Trigonal Fe2Co3Zn from first principles

This crystal was modelled from Fe2Co3Ga (P-3m1) by replacing Ga by Zn.

Method
VASP relaxed the cell in PBEsol, with PBE PAW potentials (Fe, Co, Zn), a 450 eV cutoff, Gaussian smearing of 0.1 eV. That geometry also served for r2SCAN (VASP). A copy was also relaxed with the machine-learned potential MACE-MPA-0.

Computing times, on virtual CPUs of a shared Intel Xeon server
Method | k-points | One run
PBEsol (VASP) | 9×9×3 | 2 min on 6 CPUs
r2SCAN (VASP) | 9×9×3 | 4.9 min on 8 CPUs
MACE-MPA-0 | n/a | under 1 s on 1 CPU
One run is the wall time to compute the 12-atom cell from scratch, at fixed geometry with those k-points, plus any analysis of its bands, orbitals and charges, which differs between methods.

The density of states is a broadened average over interpolated bands, and can be 20% or more from the value at the Fermi level itself. The spins were started parallel, and another order may lie lower.

Structure
data_Fe2Co3Zn
_symmetry_space_group_name_H-M 'P-3m1'
_symmetry_Int_Tables_number 164
_cell_length_a 3.96
_cell_length_b 3.96
_cell_length_c 9.727
_cell_angle_alpha 90
_cell_angle_beta 90
_cell_angle_gamma 120
loop_
_atom_site_label
_atom_site_fract_x
_atom_site_fract_y
_atom_site_fract_z
Fe1 0 0 0
Fe2 0 0 0.5
Fe3 0.3333 0.6667 0.1711
Co1 0 0 0.2435
Co2 0.3333 0.6667 0.4175
Co3 0.6667 0.3333 0.0773
Zn1 0.6667 0.3333 0.3321

Properties
Property | PBEsol | MACE-MPA-0 | r2SCAN
Formation energy (eV/atom) | −0.053 | −0.053 | n/a
Spin moment per atom (μB) | 1.53 | n/a | 1.64
Volume per atom (Å³) | 11.01 | 11.79 | n/a
Bulk modulus (GPa) | n/a | 197 | n/a
Density of states within 0.4 eV of E_F (states/eV per atom) | 0.59 | n/a | 0.54

It has no band gap in PBEsol, and the states at the Fermi level are mainly Co d and Fe d.

Stability
At 0 K, MACE-MPA-0 finds no imaginary vibration in a supercell of 48 atoms.